Relaxed structures from a DFT study of interstitial As in PbTiO3 (P4mm)

They can include metastable forms and reference structures, such as a clean host or a free molecule. Learned potentials proposed many of the starting structures, and made any amorphous part.

A periodic cell (AsO36Pb12Ti12, charge -1), relaxed in r2SCAN:
61
Lattice="7.6846 -3.8423 4.4826 3.8423 7.6846 -4.4826 -3.8423 7.6846 4.4826" pbc="T T T"
O 3.842 5.736 -2.823
Ti 5.759 5.865 -2.416
O 1.842 5.968 -0.755
O 5.779 5.935 -0.637
O 2.006 9.47 -0.593
O 1.932 1.885 -0.525
Pb 3.964 3.962 -0.081
Pb 11.51 3.824 0.008
Pb 7.689 3.868 0.055
Pb 7.83 7.55 0.054
Pb 3.624 7.552 0.119
Pb -0.005 7.632 0.174
Pb 0.012 11.472 0.179
Pb 3.754 11.469 0.217
O 1.929 4.01 0.998
O 1.915 -0.026 1.48
O -0.02 1.978 1.487
O 3.847 1.986 1.508
O 7.657 1.926 1.61
O 5.777 3.872 1.614
O 9.642 3.866 1.558
O 5.751 -0.007 1.701
Ti 1.907 2.124 1.652
O -0.002 5.657 1.741
O 7.715 5.704 1.738
O -0.007 9.558 1.738
O 3.831 5.679 1.815
O 1.852 7.581 1.796
O 1.878 11.465 1.826
O 5.795 7.63 1.851
Ti 5.716 1.947 2.016
Ti 9.572 1.936 1.985
O 3.791 9.497 2.003
Ti 9.637 5.738 2.118
Ti 1.911 5.638 2.225
Ti 5.776 5.749 2.209
Ti -1.919 5.694 2.298
Ti 5.774 9.531 2.271
Ti 1.933 9.566 2.273
O 1.927 3.305 3.177
O 5.691 1.96 3.8
O 5.745 -1.941 3.877
O 5.797 5.671 3.974
O 1.919 5.797 4.005
O 1.886 9.553 4.035
As 1.895 1.679 4.052
O -1.847 5.626 4.06
O 5.767 9.55 4.072
Pb 7.594 0.126 4.405
Pb 0.045 7.617 4.53
Pb 3.824 7.621 4.584
Pb 3.951 3.771 4.664
O 5.767 -0.023 6.236
O 3.865 5.727 6.231
O 0.008 5.75 6.203
O 5.761 7.646 6.228
O 1.897 3.79 6.314
O 5.823 3.782 6.326
O 3.893 1.902 6.489
Ti 1.925 5.71 6.592
Ti 5.782 5.729 6.674

A periodic cell (AsO36Pb12Ti12, charge +1), relaxed in r2SCAN:
61
Lattice="7.6846 -3.8423 4.4826 3.8423 7.6846 -4.4826 -3.8423 7.6846 4.4826" pbc="T T T"
O 3.845 5.632 -2.644
As 3.85 7.688 -2.604
Ti 5.849 5.666 -2.256
O 1.898 1.913 -0.673
O 1.868 5.685 -0.523
O 5.817 5.701 -0.5
O 1.88 9.647 -0.515
Pb 0.009 3.796 0.09
Pb 7.715 3.825 0.11
Pb 3.87 3.866 0.135
Pb 0.029 7.677 0.091
Pb 7.67 7.675 0.086
Pb 3.837 11.504 0.09
Pb 0.006 11.596 0.074
Pb 3.823 7.645 0.278
O 5.724 0.012 1.654
O 7.668 1.864 1.688
O 3.85 1.964 1.735
O 5.808 3.836 1.743
O 1.933 3.851 1.746
O 0.003 5.716 1.696
O 7.686 5.77 1.706
O 5.81 7.672 1.746
O 0.013 9.649 1.685
O 3.829 9.622 1.745
O 1.94 11.522 1.72
O 2.058 0.012 1.825
O 0.002 2.054 1.794
O 9.469 3.823 1.813
O 3.843 5.709 1.838
O 1.852 7.677 1.798
Ti 5.757 9.598 2.079
Ti 9.521 1.836 2.205
Ti 5.769 1.919 2.163
Ti 1.995 2.007 2.242
Ti 5.774 5.748 2.201
Ti 1.894 5.763 2.213
Ti 9.519 5.843 2.218
Ti 1.905 9.609 2.183
O 5.824 -1.958 3.814
O -1.964 5.83 3.841
O 5.855 9.684 3.846
O 5.799 1.884 3.922
O 1.888 9.645 3.943
O 1.938 1.945 3.997
O 1.856 5.775 3.973
O 5.836 5.777 3.96
Pb 3.866 3.849 4.518
Pb 3.801 7.688 4.537
Pb -0.056 7.72 4.566
O 3.853 1.928 6.096
O 1.916 3.845 6.096
O 5.807 3.849 6.086
O 3.842 5.798 6.053
O 5.738 7.692 6.12
O 5.723 0.001 6.182
O -0.005 5.735 6.167
Ti 1.91 5.793 6.525
Ti 5.808 5.791 6.519
Ti 5.791 1.917 6.556
Pb 3.844 3.882 8.163

A periodic cell (AsO36Pb12Ti12, charge +3), relaxed in r2SCAN:
61
Lattice="7.6846 -3.8423 4.4826 3.8423 7.6846 -4.4826 -3.8423 7.6846 4.4826" pbc="T T T"
O 3.856 5.923 -2.852
Ti 5.857 5.669 -2.395
As 3.84 7.7 -2.21
O 1.949 1.945 -0.666
O 1.907 5.744 -0.702
O 1.929 9.63 -0.653
O 5.756 5.746 -0.631
Pb 7.629 3.876 0.013
Pb 0.054 11.499 -0.012
Pb 3.839 3.93 0.077
Pb 0.065 7.641 0.098
Pb 7.603 7.724 0.086
Pb 3.879 11.424 0.102
Pb 3.83 7.646 0.581
O 1.799 0.016 1.644
O 5.785 0.029 1.635
O 0.007 1.797 1.598
O 7.673 1.958 1.634
O 9.741 3.862 1.612
O 3.829 1.89 1.706
O 5.75 3.845 1.705
O 1.847 3.852 1.71
O 0.014 5.745 1.691
O 7.668 5.702 1.69
O 0.036 9.596 1.664
O 1.858 11.521 1.7
O 3.816 5.67 1.935
O 1.852 7.667 1.937
O 5.826 7.651 1.888
O 3.828 9.665 1.873
Ti 9.51 1.832 2.016
Ti 5.756 1.939 2.113
Ti 2.013 2.035 2.12
Ti 9.501 5.862 2.074
Ti 1.882 9.619 2.243
Ti 5.776 9.601 2.239
Ti 1.869 5.732 2.294
Ti 5.769 5.695 2.271
O 5.785 -1.884 3.834
O 1.918 1.93 3.883
O 5.795 1.911 3.879
O -1.889 5.729 3.891
O 5.849 5.675 4.026
O 5.817 9.65 3.989
O 1.834 9.693 3.996
O 1.84 5.699 4.051
Pb 7.678 0.056 4.469
Pb 0.001 7.723 4.5
Pb 3.866 3.806 4.572
Pb 3.804 7.653 4.553
O 5.788 -0.001 6.117
O 5.814 7.688 6.088
O 3.852 1.919 6.228
O 5.749 3.825 6.232
O -0.006 5.804 6.168
O 3.863 5.755 6.175
O 1.961 3.837 6.255
Ti 1.905 5.814 6.546
Ti 5.839 5.777 6.525
Ti 5.812 1.901 6.615
Pb 3.872 3.984 8.213

A periodic cell (AsO36Pb12Ti12, charge +5), relaxed in r2SCAN:
61
Lattice="7.6846 -3.8423 4.4826 3.8423 7.6846 -4.4826 -3.8423 7.6846 4.4826" pbc="T T T"
O 3.838 5.938 -2.609
Ti 5.913 5.635 -2.346
As 3.84 7.683 -2.191
O 1.891 1.893 -0.578
O 1.817 5.675 -0.563
O 5.85 5.654 -0.583
O 1.828 9.698 -0.546
Pb 7.626 3.813 -0.001
Pb 3.858 3.876 0.015
Pb 7.651 7.733 0.036
Pb 3.891 11.492 0.03
Pb -0.008 7.667 0.053
Pb 3.856 7.683 0.479
O 3.825 5.773 1.625
O 1.963 7.684 1.635
O 5.736 7.657 1.645
O 3.841 9.594 1.617
O 5.815 0.025 1.654
O 3.843 1.838 1.707
O 7.678 1.985 1.684
O 1.876 3.849 1.739
O 5.7 3.819 1.691
O 7.673 5.708 1.704
O 0.001 5.811 1.728
O -0.001 9.556 1.7
O 1.883 11.524 1.681
O 1.74 0.001 1.869
O 0.002 1.748 1.888
O 9.78 3.846 1.87
Ti 5.759 1.913 2.147
Ti 1.861 5.744 2.149
Ti 5.776 5.676 2.138
Ti 1.862 9.629 2.108
Ti 5.796 9.636 2.122
Ti 9.462 1.787 2.162
Ti 2.066 2.053 2.186
Ti 9.467 5.899 2.182
O 5.817 -1.912 3.89
O 5.798 1.882 3.91
O 2.009 1.981 3.948
O 5.778 5.749 3.896
O -1.945 5.793 3.935
O 1.93 5.81 3.908
O 1.925 9.614 3.869
O 5.797 9.638 3.885
Pb 7.643 0.06 4.494
Pb 3.812 7.648 4.508
Pb 0.074 7.7 4.473
Pb 7.657 7.654 4.472
Pb 3.881 3.864 4.556
O 5.822 0.004 6.199
O 3.851 1.891 6.237
O 1.941 3.86 6.237
O 0.018 5.836 6.166
O 3.86 5.756 6.214
O 5.819 7.682 6.165
O 5.695 3.836 6.256
Ti 1.932 5.829 6.604
Ti 5.803 5.77 6.62
Ti 5.797 1.921 6.654
Pb 3.859 3.919 8.197

A periodic cell (AsO36Pb12Ti12, atomic moments summing to 0.7 μB), relaxed in r2SCAN:
61
Lattice="7.6846 -3.8423 4.4826 3.8423 7.6846 -4.4826 -3.8423 7.6846 4.4826" pbc="T T T"
O 3.837 5.752 -2.845
Ti 5.753 5.86 -2.414
O 1.908 5.951 -0.723
O 5.765 5.959 -0.64
O 2.009 9.474 -0.574
O 1.938 1.925 -0.515
As 5.756 9.167 -0.447
Pb 3.956 3.957 -0.045
Pb 7.672 3.837 0.077
Pb 3.568 7.507 0.144
Pb 7.895 7.475 0.106
Pb -0.041 7.665 0.158
Pb 0.011 11.488 0.153
Pb 3.766 11.542 0.205
O 1.927 4.001 1.118
O 1.916 -0.044 1.408
O -0.009 1.95 1.524
O 3.849 1.956 1.523
O 7.663 1.923 1.648
Ti 1.92 2.072 1.641
O 5.77 3.862 1.644
O 9.632 3.866 1.585
O 5.75 -0.01 1.684
O -0.016 5.691 1.714
O 7.713 5.722 1.736
O -0.004 9.573 1.738
O 3.838 5.707 1.771
O 1.862 7.613 1.774
O 1.875 11.502 1.807
O 3.805 9.546 1.913
Ti 9.588 1.94 2
O 5.783 7.628 1.951
Ti 5.722 1.94 2.053
Ti 9.658 5.722 2.144
Ti 1.894 5.688 2.18
Ti 5.773 5.756 2.228
Ti 1.939 9.605 2.241
Ti 5.766 9.534 2.272
O 1.942 3.097 3.282
O 5.694 1.932 3.829
O 5.718 -1.903 3.887
O -1.872 5.624 4.001
O 1.907 5.717 3.953
O 5.778 5.656 3.996
O 1.922 9.58 4.001
O 5.744 9.577 4.071
Pb 7.62 0.124 4.425
Pb 0.054 7.628 4.511
Pb 7.666 11.497 4.479
Pb 3.835 7.655 4.593
Pb 3.94 3.863 4.678
O 5.778 -0.031 6.207
O 3.858 5.748 6.238
O 0.006 5.76 6.184
O 5.762 7.661 6.217
O 1.906 3.806 6.277
O 5.806 3.811 6.325
O 3.867 1.907 6.404
Ti 1.92 5.723 6.596
Ti 5.752 1.871 6.728
Ti 5.788 5.753 6.679

A periodic cell (AsO36Pb12Ti12, charge +2, atomic moments summing to 0.7 μB), relaxed in r2SCAN:
61
Lattice="7.6846 -3.8423 4.4826 3.8423 7.6846 -4.4826 -3.8423 7.6846 4.4826" pbc="T T T"
As 3.856 7.678 -2.745
O 3.847 5.698 -2.577
Ti 5.861 5.65 -2.239
O 1.887 1.902 -0.654
O 5.856 5.649 -0.486
O 1.84 5.653 -0.481
O 1.838 9.682 -0.482
Pb 0.011 3.778 0.098
Pb 7.721 3.817 0.11
Pb 3.876 3.851 0.126
Pb 0.018 7.681 0.092
Pb 7.683 7.665 0.083
Pb 3.832 11.518 0.074
Pb -0.01 11.611 0.063
Pb 3.82 7.642 0.276
O 5.738 0.023 1.649
O 3.848 1.934 1.75
O 7.676 1.886 1.717
O 0.007 5.731 1.712
O 7.687 5.758 1.724
O 1.898 7.68 1.738
O 5.779 7.666 1.691
O 0.011 9.636 1.696
O 3.827 9.602 1.683
O 1.936 11.526 1.714
O 1.923 3.842 1.775
O 5.787 3.829 1.757
O 3.843 5.738 1.763
O 1.98 0.005 1.891
O 0.002 1.968 1.886
O 9.539 3.828 1.896
Ti 5.747 9.593 2.044
Ti 5.774 1.914 2.184
Ti 5.772 5.744 2.183
Ti 1.896 5.766 2.187
Ti 1.901 9.611 2.154
Ti 9.509 1.828 2.253
Ti 2.011 2.016 2.274
Ti 9.503 5.852 2.255
O 5.813 -1.958 3.81
O -1.974 5.832 3.842
O 5.834 9.673 3.814
O 5.804 1.872 3.944
O 1.891 5.806 3.949
O 5.816 5.793 3.942
O 1.915 9.633 3.915
O 1.972 1.961 4.025
Pb 3.872 3.873 4.485
Pb 3.808 7.701 4.53
Pb -0.056 7.723 4.552
O 3.855 1.929 6.108
O 1.917 3.857 6.1
O 5.783 3.856 6.114
O 3.845 5.791 6.087
O 5.757 7.704 6.145
O 5.745 -0.009 6.195
O -0.011 5.764 6.153
Ti 1.9 5.816 6.521
Ti 5.814 5.808 6.54
Ti 5.8 1.911 6.557
Pb 3.827 3.873 7.994

A periodic cell (AsO36Pb12Ti12, charge +4, atomic moments summing to 0.9 μB), relaxed in r2SCAN:
61
Lattice="7.6846 -3.8423 4.4826 3.8423 7.6846 -4.4826 -3.8423 7.6846 4.4826" pbc="T T T"
O 3.848 5.923 -2.746
Ti 5.884 5.649 -2.372
As 3.843 7.684 -2.227
O 1.921 1.92 -0.634
O 1.859 5.704 -0.644
O 5.801 5.696 -0.608
O 1.886 9.663 -0.6
Pb 7.621 3.853 0.008
Pb 0.023 11.501 -0.016
Pb 3.845 3.904 0.057
Pb 0.031 7.653 0.079
Pb 7.626 7.732 0.07
Pb 3.889 11.458 0.071
Pb 3.841 7.665 0.531
O 5.798 0.029 1.639
O 1.771 0.007 1.748
O 0.007 1.768 1.734
O 3.833 1.863 1.71
O 7.673 1.969 1.65
O 1.857 3.85 1.735
O 5.728 3.835 1.699
O 9.766 3.853 1.723
O 7.672 5.699 1.701
O 0.008 5.771 1.708
O 0.02 9.582 1.678
O 1.869 11.519 1.69
O 3.818 5.719 1.795
O 1.901 7.674 1.799
O 5.785 7.652 1.778
O 3.833 9.633 1.763
Ti 9.482 1.808 2.075
Ti 5.756 1.929 2.126
Ti 9.486 5.88 2.128
Ti 2.039 2.047 2.164
Ti 1.867 5.741 2.237
Ti 5.77 5.691 2.215
Ti 1.876 9.62 2.185
Ti 5.785 9.616 2.189
O 5.806 -1.899 3.852
O 1.96 1.948 3.925
O 5.802 1.894 3.89
O -1.909 5.752 3.917
O 5.81 9.643 3.946
O 1.872 9.656 3.943
O 5.813 5.707 3.973
O 1.878 5.754 3.996
Pb 7.667 0.074 4.484
Pb 0.023 7.719 4.489
Pb 3.811 7.654 4.525
Pb 3.876 3.827 4.566
O 5.813 7.685 6.116
O 5.803 -0.001 6.157
O 3.854 1.904 6.233
O 1.958 3.847 6.25
O 5.727 3.829 6.24
O 0.004 5.817 6.168
O 3.862 5.751 6.191
Ti 5.804 1.91 6.639
Ti 1.916 5.828 6.563
Ti 5.827 5.777 6.561
Pb 3.849 3.985 8.177

A periodic cell (AsO36Pb12Ti12, charge +4, atomic moments summing to 0.9 μB), relaxed in r2SCAN:
61
Lattice="7.6846 -3.8423 4.4826 3.8423 7.6846 -4.4826 -3.8423 7.6846 4.4826" pbc="T T T"
O 3.842 5.766 -2.892
Ti 5.805 5.804 -2.44
Pb 3.762 3.829 -1.261
O 1.983 1.987 -0.75
O 1.983 5.721 -0.723
O 5.683 5.699 -0.677
O 1.946 9.497 -0.527
Pb -0.013 3.762 0.04
Pb 7.628 3.879 -0.013
Pb 11.471 3.862 -0.018
Pb 0.011 7.633 0.067
Pb 3.841 7.591 0.064
Pb 7.693 7.634 0.123
Pb 3.821 11.502 0.086
As 3.823 3.82 1.393
O 9.621 3.878 1.603
O 0 9.581 1.626
O 1.861 11.516 1.631
O 1.964 0.032 1.678
O 5.685 0.019 1.698
O 0.002 1.948 1.744
O 7.626 1.985 1.682
O 0.002 5.65 1.737
O 1.939 7.613 1.729
O 3.832 9.593 1.706
O 7.641 5.666 1.785
O 5.671 7.625 1.833
O 3.819 2.054 1.878
O 2.059 3.811 1.894
O 5.579 3.818 1.883
O 3.816 5.578 1.893
Ti 9.557 2.002 1.998
Ti 1.958 9.555 2.049
Ti 9.601 5.729 2.196
Ti 5.713 9.6 2.17
Ti 1.789 1.792 2.28
Ti 5.842 1.786 2.251
Ti 1.779 5.826 2.283
Ti 5.847 5.829 2.316
O 1.833 9.662 3.81
O 5.753 -1.903 3.868
O -1.909 5.771 3.908
O 5.719 9.667 3.941
O 5.839 1.742 4.007
O 1.823 1.759 4.029
O 1.798 5.849 4.03
O 5.806 5.767 4.069
Pb 7.711 7.734 4.369
Pb 3.798 7.688 4.532
Pb -0.059 7.754 4.468
Pb 3.785 3.753 4.705
O 5.745 3.771 6.143
O 3.794 5.766 6.113
O 5.77 7.708 6.083
O 5.703 -0.067 6.231
O 3.804 1.854 6.218
O 1.906 3.818 6.192
O -0.018 5.723 6.163
Ti 5.698 5.692 6.443
Ti 5.745 1.857 6.627
Ti 1.871 5.75 6.579

A periodic cell (AsO36Pb12Ti12, charge +3), relaxed in r2SCAN:
61
Lattice="7.6846 -3.8423 4.4826 3.8423 7.6846 -4.4826 -3.8423 7.6846 4.4826" pbc="T T T"
O 3.854 5.577 -2.511
Ti 1.845 5.799 -2.15
Ti 5.862 5.795 -2.114
O 1.869 9.682 -0.704
O 1.851 1.69 -0.398
O 5.825 5.759 -0.366
O 1.828 5.855 -0.406
Pb -0.005 7.782 0.012
Pb 3.806 11.544 0.015
Pb 0.026 3.819 0.084
Pb 7.765 3.756 0.077
Pb 3.824 7.7 0.062
Pb 0.044 15.228 0.101
Pb 3.824 3.747 0.25
As 0.025 11.46 1.413
O 5.759 7.702 1.54
O 7.731 5.71 1.564
O 0.027 1.87 1.693
O 9.655 3.748 1.746
O 1.925 3.805 1.727
O 5.795 3.756 1.661
O 0.028 5.741 1.677
O 3.831 5.733 1.653
O 1.909 7.698 1.729
O 3.804 9.676 1.69
O 5.753 -0.091 1.789
O 3.845 1.838 1.766
O 7.748 1.778 1.756
O 1.872 -0.084 1.862
Ti 5.752 5.694 1.936
Ti 9.672 5.708 2.017
O 0.026 9.669 1.999
Ti 5.749 9.662 1.964
O 1.782 11.474 2.032
Ti 5.799 1.849 2.145
Ti 1.912 5.75 2.114
Ti 1.899 1.896 2.17
Ti -1.997 9.456 2.335
Ti 2.031 9.459 2.334
Pb 7.665 7.684 3.233
O 5.889 5.821 3.711
O 5.854 9.559 3.727
O -1.956 5.697 3.772
O 5.848 1.943 3.907
O 1.866 1.981 3.94
O 1.937 5.79 3.886
O 5.847 -2.089 3.962
O 2.07 9.368 4.088
Pb 3.903 0.041 4.377
Pb 3.843 3.857 4.463
Pb 0.034 7.594 4.646
Pb 3.898 7.58 4.572
O 5.793 -0.019 6.034
O 3.878 1.952 5.993
O 1.958 3.866 6.061
O 5.841 3.866 6.144
O -0.014 5.651 6.302
O 3.893 5.755 6.25
Ti 5.844 1.949 6.488
O 5.933 7.618 6.507
Ti 1.957 5.699 6.688

A periodic cell (AsO69Pb23Ti23, charge -1), relaxed in r2SCAN:
116
Lattice="-11.5269 3.8423 0 0 -11.5269 4.4826 -3.8423 7.6846 8.9651" pbc="T T T"
O -9.602 3.836 1.421
O -3.837 -1.896 1.59
O -5.749 0.04 1.598
O -1.902 0.033 1.636
O -9.605 0.07 1.574
O -7.662 1.946 1.638
O -3.83 1.953 1.62
O -11.533 1.943 1.669
Ti -5.743 -1.876 2.015
Ti -1.927 -1.9 2.038
Ti -9.616 -1.831 2.019
Ti -1.902 1.952 2.02
Ti -5.737 1.947 2.057
Ti -9.599 2.014 2.051
O -5.693 -5.761 3.816
O -1.997 -5.686 3.822
O -1.989 -1.93 3.807
O -5.72 -1.837 3.786
O -9.601 -1.663 3.759
O -5.705 1.9 3.821
O -1.842 1.925 3.792
O -9.595 2.035 3.823
O -9.598 -5.797 3.885
As -9.628 5.457 4.021
Pb -11.631 -3.711 4.353
Pb -7.575 -3.717 4.351
Pb -7.673 -7.684 4.481
Pb -3.86 -7.63 4.527
Pb -3.821 -3.808 4.533
Pb -11.526 0.04 4.537
Pb -7.71 0.033 4.534
Pb -3.891 0.003 4.582
Pb -11.775 3.747 4.553
Pb -7.491 3.747 4.556
Pb -3.822 3.811 4.62
O -9.604 -3.652 5.476
O -11.548 -5.669 5.919
O -7.665 -5.689 5.921
O -5.78 -7.653 6.119
O -1.943 -7.639 6.099
O -3.866 -5.732 6.14
Ti -9.607 -5.554 6.1
O -5.776 -3.809 6.117
O -11.555 -1.902 6.083
O -7.674 -1.902 6.089
O -9.617 0.008 6.066
O -1.958 -3.835 6.16
O -3.855 -1.927 6.165
O -5.744 -0.005 6.161
O -11.562 1.882 6.236
O -7.673 1.873 6.244
O -3.855 1.903 6.169
O -5.709 3.826 6.25
O -13.503 7.657 6.222
O -13.511 3.826 6.264
O -9.609 3.814 6.302
O -11.599 5.737 6.445
O -7.637 5.744 6.427
Ti -5.789 -5.733 6.54
Ti -9.617 -1.901 6.492
Ti -1.94 -5.754 6.592
Ti -5.77 -1.922 6.61
Ti -9.624 1.941 6.637
Ti -1.955 -1.946 6.689
Ti -5.755 1.896 6.677
Ti -13.463 5.747 6.742
Ti -9.621 5.74 6.696
Ti -5.774 5.761 6.701
O -9.598 -4.441 7.653
O -5.867 -5.776 8.307
O -9.619 -1.809 8.258
O -13.475 9.598 8.347
O -13.448 -1.943 8.357
O -5.797 -1.945 8.374
O -13.498 1.886 8.444
O -9.632 1.857 8.401
O -5.737 1.879 8.431
O -13.535 5.755 8.508
O -9.613 5.755 8.49
O -5.7 5.761 8.464
Pb -11.503 -0.028 9.037
Pb -7.734 -0.028 9.008
Pb -7.712 3.868 8.995
Pb -3.843 3.882 9.027
Pb -11.518 7.724 9.017
Pb -7.68 7.717 8.993
Pb -11.607 -3.853 9.084
Pb -3.847 -3.863 9.088
Pb -7.617 -3.842 9.081
Pb -3.861 -0.001 9.086
Pb -11.53 3.864 9.057
O -3.842 -5.769 10.614
O -7.697 -1.918 10.634
O -13.476 -0.001 10.639
O -9.607 -0.015 10.609
O -5.774 0.002 10.647
O -11.537 1.915 10.64
O -7.699 1.923 10.563
O -3.87 1.944 10.638
O -9.611 3.852 10.602
O -5.79 3.859 10.584
O -11.525 5.794 10.592
O -9.618 -3.849 10.72
O -5.727 -3.849 10.711
O -11.536 -1.913 10.659
O -3.851 -1.915 10.663
O -13.451 3.851 10.686
Ti -9.597 1.918 11.029
Ti -5.799 1.956 11.018
Ti -13.464 -1.921 11.082
Ti -9.608 -1.943 11.098
Ti -5.784 -1.909 11.092
Ti -13.447 1.934 11.075
O -5.833 -1.893 12.843
O -9.574 -1.907 12.857
Pb -15.367 0 13.446

A periodic cell (AsO69Pb23Ti23, charge +1), relaxed in r2SCAN:
116
Lattice="-11.5269 3.8423 0 0 -11.5269 4.4826 -3.8423 7.6846 8.9651" pbc="T T T"
O -9.574 -0.011 1.649
O -5.733 0 1.645
O -7.672 1.886 1.644
O -3.854 -1.95 1.657
O -3.855 1.962 1.651
O -2.051 -0.003 1.76
O -11.529 1.791 1.765
As -11.523 3.836 1.816
O -9.477 3.841 1.754
Ti -9.61 -1.929 2.09
Ti -5.774 -1.918 2.102
Ti -5.766 1.916 2.106
Ti -2.016 -2.008 2.177
Ti -9.518 1.822 2.165
Ti -2.007 2.011 2.162
O -9.644 -5.806 3.758
O -9.604 -1.939 3.849
O -5.77 -5.775 3.854
O -1.92 -5.775 3.868
O -1.975 -1.971 3.929
O -5.768 -1.932 3.864
O -9.556 1.866 3.916
O -5.772 1.91 3.861
O -1.96 1.963 3.912
O -9.561 5.806 3.911
Pb -7.699 -7.679 4.521
Pb -3.874 -7.655 4.528
Pb -11.524 -3.853 4.526
Pb -7.653 -3.816 4.53
Pb -3.864 3.834 4.541
Pb -3.857 -3.85 4.588
Pb -11.53 -0.006 4.581
Pb -7.663 -0.016 4.573
Pb -3.842 -0.004 4.591
Pb -7.701 3.822 4.56
Pb -11.531 3.846 4.736
O -5.793 -7.688 6.119
O -1.944 -7.675 6.125
O -7.673 -5.739 6.119
O -9.569 -3.831 6.124
O -11.523 -1.944 6.132
O -7.676 -1.923 6.135
O -5.786 3.833 6.126
O -7.685 5.776 6.131
O -13.456 7.684 6.126
O -3.85 -5.779 6.152
O -11.521 -5.636 6.233
O -1.932 -3.857 6.174
O -5.767 -3.847 6.155
O -3.848 -1.942 6.175
O -9.596 -0.012 6.156
O -5.747 -0.004 6.156
O -11.526 1.875 6.223
O -7.676 1.893 6.154
O -3.852 1.942 6.161
O -13.495 3.846 6.233
O -9.557 3.843 6.225
O -11.521 5.814 6.231
Ti -5.79 5.745 6.509
Ti -5.76 -5.777 6.596
Ti -1.911 -5.762 6.6
Ti -9.514 -5.676 6.641
Ti -9.601 -1.912 6.589
Ti -5.766 -1.922 6.612
Ti -1.928 -1.927 6.635
Ti -9.588 1.911 6.619
Ti -5.764 1.92 6.605
Ti -13.463 5.786 6.627
Ti -9.588 5.788 6.617
O -9.604 -1.933 8.346
O -5.713 5.816 8.275
O -13.494 9.652 8.269
O -5.792 -5.793 8.353
O -13.424 -1.954 8.356
O -5.783 -1.906 8.37
O -13.448 1.918 8.393
O -9.567 1.911 8.381
O -5.771 1.944 8.363
O -13.472 5.816 8.384
O -9.573 5.803 8.38
Pb -3.844 -3.842 8.947
Pb -11.506 -3.857 9.038
Pb -7.684 -3.819 9.019
Pb -11.503 -0.007 8.998
Pb -7.703 0.021 9.017
Pb -3.845 0.031 8.995
Pb -7.706 3.82 9.016
Pb -11.5 3.863 9.013
Pb -3.85 3.864 9.017
Pb -11.492 7.663 9.002
Pb -7.664 7.683 9.017
O -3.848 -5.779 10.526
O -5.777 -3.834 10.528
O -3.842 -1.897 10.514
O -13.426 -0.005 10.515
O -9.579 -3.83 10.635
O -11.515 -1.934 10.601
O -7.689 -1.896 10.604
O -9.614 0.002 10.615
O -5.76 0.02 10.595
O -11.513 1.934 10.575
O -7.688 1.918 10.616
O -3.844 1.945 10.621
O -9.61 3.844 10.603
O -5.797 3.831 10.623
O -13.438 3.859 10.574
O -11.518 5.769 10.601
Ti -13.425 -1.944 10.984
Ti -5.779 -1.888 10.979
Ti -13.419 1.942 10.952
Ti -9.601 -1.916 11.07
Ti -9.6 1.922 11.056
Ti -5.762 1.917 11.074
Pb -3.837 -3.833 12.596
O -5.708 -1.959 12.747
O -9.602 -1.915 12.831

A periodic cell (AsO69Pb23Ti23, charge +3), relaxed in r2SCAN:
116
Lattice="-11.5269 3.8423 0 0 -11.5269 4.4826 -3.8423 7.6846 8.9651" pbc="T T T"
O -9.579 3.851 1.512
O -1.931 -0.001 1.552
O -11.528 1.912 1.556
O -7.654 1.923 1.64
O -3.864 1.949 1.638
O -3.853 -1.935 1.677
O -9.597 -0.009 1.659
O -5.749 0.013 1.715
Ti -1.967 -1.965 2.015
Ti -9.553 1.884 1.987
Ti -1.966 1.985 1.967
Ti -9.629 -1.9 2.116
Ti -5.749 -1.893 2.119
Ti -5.758 1.937 2.116
Pb -11.511 3.881 3.187
O -1.855 1.89 3.729
O -9.656 1.992 3.749
O -9.632 5.719 3.702
O -1.86 -1.859 3.775
O -9.588 -5.762 3.888
O -5.713 -5.733 3.898
O -1.915 -5.683 3.923
O -5.726 -1.859 3.895
O -9.635 -1.836 3.882
O -5.762 1.938 3.887
Pb -7.647 -7.673 4.5
Pb -3.882 -7.636 4.529
Pb -11.515 -3.804 4.482
Pb -7.63 -3.797 4.507
Pb -11.534 0.007 4.53
Pb -7.686 -0.015 4.537
Pb -3.872 -0.026 4.528
Pb -7.665 3.819 4.512
Pb -3.854 -3.847 4.562
Pb -3.845 3.819 4.558
As -11.536 3.795 5.851
O -11.521 -5.733 5.987
O -5.761 -7.663 6.146
O -1.93 -7.649 6.086
O -7.641 -5.721 6.073
O -9.589 -3.807 6.06
O -11.529 -1.915 6.127
O -7.699 -1.885 6.143
O -5.789 0.007 6.124
O -5.747 3.792 6.127
O -3.831 -5.723 6.163
O -5.748 -3.806 6.15
O -1.887 -3.817 6.22
O -3.831 -1.849 6.219
O -9.656 0.016 6.198
O -3.817 1.849 6.204
O -7.717 1.958 6.204
O -7.719 5.648 6.193
O -3.834 5.689 6.199
O -13.395 7.619 6.197
O -9.649 7.617 6.207
Ti -9.536 -5.705 6.42
O -13.311 3.815 6.446
O -9.758 3.806 6.436
O -11.53 5.593 6.412
O -11.539 2.026 6.462
Ti -5.746 -5.759 6.593
Ti -1.904 -5.778 6.606
Ti -9.624 -1.94 6.593
Ti -5.801 -1.916 6.626
Ti -5.771 1.892 6.625
Ti -5.763 5.696 6.628
Ti -2.04 -2.032 6.801
Ti -9.512 1.799 6.784
Ti -13.545 5.826 6.775
Ti -9.518 5.823 6.767
O -5.802 -5.819 8.36
O -13.407 -2.013 8.368
O -9.64 -2.013 8.354
O -5.812 -1.959 8.386
O -5.782 1.873 8.377
O -5.793 5.689 8.381
O -13.409 9.552 8.395
O -9.512 1.795 8.533
O -13.537 5.815 8.519
O -9.537 5.821 8.515
O -13.568 1.801 8.551
Pb -11.528 -3.861 9.004
Pb -3.876 3.831 9.036
Pb -7.68 7.708 9.026
Pb -7.687 -3.867 9.052
Pb -3.88 -3.895 9.119
Pb -11.53 -0.051 9.107
Pb -7.665 -0.053 9.107
Pb -3.883 -0.022 9.126
Pb -7.695 3.798 9.07
Pb -11.493 7.676 9.056
Pb -11.532 3.829 9.231
O -11.525 -1.973 10.634
O -5.781 3.811 10.625
O -5.799 -3.913 10.678
O -7.708 -1.995 10.655
O -3.878 -1.985 10.713
O -13.455 -0.055 10.709
O -9.608 -0.042 10.708
O -5.779 -0.034 10.707
O -11.528 1.892 10.675
O -7.676 1.891 10.685
O -3.866 1.915 10.685
O -13.467 3.828 10.682
O -9.608 3.83 10.679
O -11.525 5.749 10.683
Ti -13.427 -1.956 11.123
Ti -5.793 -1.954 11.129
Ti -9.616 -1.938 11.121
Ti -13.456 1.897 11.09
Ti -9.582 1.905 11.097
Ti -5.77 1.915 11.127
O -9.616 -1.95 12.875
O -5.808 -1.934 12.886
Pb -3.829 -3.828 13.305
